Relaxed structures: Pd5Zn2Si

In Pd5Zn2Si, one Zn atom in 8 was replaced by Cu or In. All runs used one cell of 32 atoms, in which the atoms and the lattice relaxed.

Pd5Zn2Si (Pbam), relaxed in PBEsol:
{"group": "Pbam", "cell": {"a": 5.37, "b": 10.271, "c": 4.009}, "sites": [["Pd", "2a", 0, 0, 0], ["Pd", "4g", 0.0974, 0.2708, 0], ["Pd", "4h", 0.1772, 0.6015, 0.5], ["Si", "2c", 0, 0.5, 0], ["Zn", "4h", 0.1499, 0.8557, 0.5]]}

Cu substituting for Zn in Pd5Zn2Si (Pbam), 1 in 8, relaxed in r2SCAN:
32
Lattice="-5.3847 -0.0045 -4.0486 5.3847 0.0045 -4.0486 -0.0086 -10.2911 0" pbc="T T T"
Pd 1.731 -9.228 -6.073
Zn -0.796 -8.82 -6.073
Zn 1.892 -6.62 -6.073
Pd -0.952 -6.193 -6.073
Pd 0.936 -4.092 -6.073
Zn -1.889 -3.647 -6.073
Cu 0.859 -1.447 -6.073
Pd -1.722 -1.031 -6.073
Pd -2.155 -7.97 -4.051
Pd -4.85 -7.483 -4.051
Si -0.016 -5.138 -4.051
Pd 4.855 -2.789 -4.051
Pd -3.227 -2.362 -4.071
Si 2.638 -0.02 -4.058
Pd -0.009 -10.286 -4.041
Pd 3.23 -7.966 -4.046
Pd 0.535 -7.479 -4.046
Pd -2.692 -5.155 -4.047
Pd 2.693 -5.151 -4.05
Si 5.369 -5.133 -4.046
Pd -0.53 -2.793 -4.046
Pd 2.158 -2.358 -4.026
Si -2.747 -0.025 -4.04
Pd 1.739 -9.248 -2.024
Zn -0.8 -8.816 -2.024
Zn 1.899 -6.633 -2.024
Pd -0.956 -6.192 -2.024
Pd 0.948 -4.113 -2.024
Zn -1.908 -3.652 -2.024
Zn 0.785 -1.484 -2.024
Pd -1.762 -1.044 -2.024
Pd -0.009 -10.286 -0.008

Cu substituting for Zn in Pd5Zn2Si (Pbam), 1 in 8, relaxed in PBEsol:
32
Lattice="-5.3432 -0.0052 -4.0257 5.3432 0.0052 -4.0257 -0.0099 -10.2422 0" pbc="T T T"
Pd 1.715 -9.18 -6.039
Zn -0.809 -8.783 -6.039
Zn 1.86 -6.583 -6.039
Pd -0.948 -6.169 -6.039
Pd 0.931 -4.063 -6.039
Zn -1.862 -3.638 -6.039
Cu 0.864 -1.436 -6.039
Pd -1.707 -1.036 -6.039
Pd -0.013 -10.238 -4.021
Pd -2.15 -7.914 -4.027
Pd 3.194 -7.909 -4.024
Pd -4.824 -7.467 -4.028
Pd 0.52 -7.461 -4.024
Pd -2.674 -5.131 -4.024
Si -0.016 -5.114 -4.028
Pd 2.669 -5.125 -4.027
Si 5.327 -5.108 -4.023
Pd -0.515 -2.762 -4.026
Pd 4.828 -2.757 -4.026
Pd -3.193 -2.367 -4.043
Pd 2.15 -2.362 -4.008
Si -2.721 -0.025 -4.017
Si 2.623 -0.019 -4.035
Pd 1.723 -9.198 -2.013
Zn -0.811 -8.781 -2.013
Zn 1.867 -6.595 -2.013
Pd -0.951 -6.169 -2.013
Pd 0.94 -4.085 -2.013
Zn -1.875 -3.642 -2.013
Zn 0.799 -1.47 -2.013
Pd -1.743 -1.047 -2.013
Pd -0.013 -10.238 -0.005

In substituting for Zn in Pd5Zn2Si (Pbam), 1 in 8, relaxed in r2SCAN:
32
Lattice="-5.4665 0.017 -4.032 5.4665 -0.017 -4.032 0.0326 -10.3907 0" pbc="T T T"
Pd 1.805 -9.325 -6.048
Zn -0.756 -8.854 -6.048
Zn 1.98 -6.717 -6.048
Pd -0.951 -6.249 -6.048
Pd 0.991 -4.224 -6.048
Zn -1.89 -3.696 -6.048
In 0.807 -1.518 -6.048
Pd -1.813 -1.015 -6.048
Pd 5.421 -10.357 -4.067
Pd 4.94 -2.88 -4.073
Pd -3.232 -2.379 -4.095
Si -2.684 -10.36 -4.038
Si 2.782 -10.377 -4.026
Pd -0.046 -10.34 -3.997
Pd -2.162 -8.011 -4.044
Pd 3.304 -8.028 -4.02
Pd -4.888 -7.527 -4.032
Pd 0.578 -7.544 -4.032
Pd -2.693 -5.199 -4.036
Si 0.009 -5.209 -4.027
Pd 2.773 -5.216 -4.028
Pd -0.526 -2.863 -3.991
Pd 2.234 -2.396 -3.969
Pd 1.773 -9.353 -2.016
Zn -0.783 -8.83 -2.016
Zn 1.967 -6.718 -2.016
Pd -0.943 -6.23 -2.016
Pd 1.012 -4.182 -2.016
Zn -1.95 -3.69 -2.016
Zn 0.772 -1.51 -2.016
Pd -1.785 -1.043 -2.016
Si 0.009 -5.209 -0.005

In substituting for Zn in Pd5Zn2Si (Pbam), 1 in 8, relaxed in PBEsol:
32
Lattice="-5.4121 0.016 -4.0164 5.4121 -0.016 -4.0164 0.0305 -10.3388 0" pbc="T T T"
Pd 1.782 -9.268 -6.025
Zn -0.774 -8.821 -6.025
Zn 1.937 -6.674 -6.025
Pd -0.943 -6.225 -6.025
Pd 0.983 -4.194 -6.025
Zn -1.851 -3.685 -6.025
In 0.812 -1.506 -6.025
Pd -1.798 -1.018 -6.025
Pd 4.904 -2.845 -4.056
Pd -3.188 -2.386 -4.074
Si -2.667 -10.309 -4.022
Pd -0.038 -10.29 -3.983
Si 2.745 -10.325 -4.011
Pd 5.374 -10.306 -4.05
Pd -2.153 -7.955 -4.028
Pd 3.259 -7.971 -4.005
Pd -4.854 -7.508 -4.017
Pd 0.558 -7.524 -4.016
Pd -2.67 -5.174 -4.021
Si 0.011 -5.183 -4.011
Pd 2.742 -5.19 -4.012
Pd -0.509 -2.829 -3.977
Pd 2.224 -2.402 -3.959
Pd 1.752 -9.294 -2.008
Zn -0.799 -8.797 -2.008
Zn 1.925 -6.675 -2.008
Pd -0.937 -6.207 -2.008
Pd 1.002 -4.151 -2.008
Zn -1.907 -3.681 -2.008
Zn 0.79 -1.494 -2.008
Pd -1.759 -1.041 -2.008
Si 0.011 -5.183 -0.006
